Relaxed structures: CsNaOsO4

In CsNaOsO4, every Na atom was replaced by Li, K or Ag. Each began in the structure of CsNaOsO4, and the atoms and the lattice relaxed within its symmetry.

CsNaOsO4 (I-4), relaxed in r2SCAN+D3(BJ):
{"group": "I-4", "cell": {"a": 6.33, "c": 7.975}, "sites": [["Cs", "2a", 0, 0, 0], ["Na", "2b", 0, 0, 0.5], ["O", "8g", 0.1196, 0.736, 0.6765], ["Os", "2d", 0, 0.5, 0.75]]}

CsLiOsO4 (I-4), relaxed in r2SCAN:
{"group": "I-4", "cell": {"a": 6.169, "c": 7.826}, "sites": [["Cs", "2a", 0, 0, 0], ["Li", "2b", 0, 0, 0.5], ["O", "8g", 0.0748, 0.7578, 0.6675], ["Os", "2d", 0, 0.5, 0.75]]}

CsLiOsO4 (I-4), relaxed in r2SCAN+D3(BJ):
{"group": "I-4", "cell": {"a": 6.112, "c": 7.783}, "sites": [["Cs", "2a", 0, 0, 0], ["Li", "2b", 0, 0, 0.5], ["O", "8g", 0.0816, 0.7582, 0.6669], ["Os", "2d", 0, 0.5, 0.75]]}

CsKOsO4 (I-4), relaxed in PBEsol:
{"group": "I-4", "cell": {"a": 6.524, "c": 8.28}, "sites": [["Cs", "2a", 0, 0, 0], ["K", "2b", 0, 0, 0.5], ["O", "8g", 0.1558, 0.7072, 0.6844], ["Os", "2d", 0, 0.5, 0.75]]}

CsKOsO4 (I-4), relaxed in r2SCAN+D3(BJ):
{"group": "I-4", "cell": {"a": 6.564, "c": 8.147}, "sites": [["Cs", "2a", 0, 0, 0], ["K", "2b", 0, 0, 0.5], ["O", "8g", 0.1553, 0.7054, 0.6839], ["Os", "2d", 0, 0.5, 0.75]]}

CsAgOsO4 (I-4), relaxed in PBEsol:
{"group": "I-4", "cell": {"a": 6.327, "c": 7.8}, "sites": [["Ag", "2b", 0, 0, 0.5], ["Cs", "2a", 0, 0, 0], ["O", "8g", 0.1158, 0.7412, 0.6779], ["Os", "2d", 0, 0.5, 0.75]]}

CsAgOsO4 (I-4), relaxed in r2SCAN+D3(BJ):
{"group": "I-4", "cell": {"a": 6.337, "c": 7.78}, "sites": [["Ag", "2b", 0, 0, 0.5], ["Cs", "2a", 0, 0, 0], ["O", "8g", 0.1234, 0.7358, 0.6769], ["Os", "2d", 0, 0.5, 0.75]]}

CsAgOsO4 (I-4), held on the lattice of CsNaOsO4, relaxed in r2SCAN:
{"group": "I-4", "cell": {"a": 6.377, "c": 8.043}, "sites": [["Ag", "2b", 0, 0, 0.5], ["Cs", "2a", 0, 0, 0], ["O", "8g", 0.1147, 0.7379, 0.6782], ["Os", "2d", 0, 0.5, 0.75]]}

CsAgOsO4 (I-4), held on the lattice of CsNaOsO4, relaxed in PBEsol:
{"group": "I-4", "cell": {"a": 6.34, "c": 8.018}, "sites": [["Ag", "2b", 0, 0, 0.5], ["Cs", "2a", 0, 0, 0], ["O", "8g", 0.1088, 0.7435, 0.6793], ["Os", "2d", 0, 0.5, 0.75]]}

CsAgOsO4 (I-4), held on the lattice of CsNaOsO4, relaxed in r2SCAN+D3(BJ):
{"group": "I-4", "cell": {"a": 6.331, "c": 7.975}, "sites": [["Ag", "2b", 0, 0, 0.5], ["Cs", "2a", 0, 0, 0], ["O", "8g", 0.1196, 0.7378, 0.6781], ["Os", "2d", 0, 0.5, 0.75]]}
